Computed properties of Ag2GeMoN4 (I-4)

Ag2GeMoN4 was built from Na2GeMoN4 (I-4) by replacing Na by Ag.

Method
Structure relaxed by HSE06 in our DFT code. Also run on that structure: RPA@r2SCAN (VASP). Relaxed separately: r2SCAN (our DFT code).

Computing times, on virtual CPUs of a shared Intel Xeon server
Method | k-points | One run
HSE06 (our DFT code) | 3×3×3 | 65 s on 1 CPU
r2SCAN (our DFT code) | 6×6×6 | 2.1 min on 1 CPU
r2SCAN+rVV10 (our DFT code) | 6×6×6 | 3.1 min on 2 CPUs
DD-r2SCANH (VASP) | 4×4×4 | not given
RPA@r2SCAN (VASP) | n/a | not given
PBEsol+DMFT (w2dynamics) | 8×8×8 | not given
One run is the wall time to compute the 8-atom cell from scratch, at fixed geometry with those k-points, plus any analysis of its bands, orbitals and charges, which differs between methods. One run of DD-r2SCANH (VASP) leaves out the run for its permittivity. Semilocal runs correct the energies, forces and stresses of HSE06 (our DFT code) for a coarse k-mesh, and a single run's time leaves them out. The RPA's time for a cell covers about twenty starts of its program, on the primitive cell and several k-meshes, which count as one run. DMFT's k-points and times are for primitive cells, which can have fewer atoms, and one run covers its bands and all the iterations of its loop.

The RPA's numerical error is about 5 meV per atom in a crystal with a clear gap and 15 in one without, or at times three times that, so it doesn't resolve smaller differences. The HSE06 k-mesh is coarse, which can put its gap about 0.05 eV off.

Structure
{"space_group": "I-4 (No. 82)", "abc_angstrom": [5.03, 5.03, 8.665], "angles": [90, 90, 90], "sites": [["N", "8g", 0.1591, 0.2471, 0.374], ["Ag", "2a", 0, 0, 0], ["Ag", "2d", 0.5, 0, 0.25], ["Ge", "2b", 0, 0, 0.5], ["Mo", "2c", 0, 0.5, 0.25]]}

Properties
Band gap (eV): HSE06 gives 1.71, r2SCAN gives 0.80
Formation energy (eV/atom): HSE06 gives 0.203, r2SCAN gives 0.084, RPA@r2SCAN gives 0.245
Volume per atom (Å³): HSE06 gives 13.70, r2SCAN gives 13.66
Harmonic-mean electron mass (m_e): r2SCAN gives 0.680

In HSE06 the gap is indirect. In VASP, PBEsol gives a formation energy of 0.086 eV/atom (while in our DFT code it gives 0.130 eV/atom). Local-orbital LDA in the program SIESTA disagrees on the harmonic-mean electron mass, giving 0.909 m_e. SOGGA typically makes a semiconductor's gap 1.2 eV too narrow. SOGGA in the program VASP disagrees on the band gap, giving 0.26 eV. Dynamical mean-field theory (PBEsol+DMFT in w2dynamics; U = 3.7 eV and J = 0.53 eV on Mo d; a static U of 6 eV on N p) describes the paramagnet at 600 K. Such results depend on U and J, and a gap is typically 0.6 eV off. The paramagnet is an insulator, whose states are 3% Mo d just below the gap and 58% just above. It has a gap of about 0.9 eV and no large unscreened d moment.

Stability
At 0 K, HSE06 finds no imaginary vibration at the zone centre, though the machine-learned potential MACE-MPA-0 finds it unstable against strain. In HSE06 it is unstable against its elements.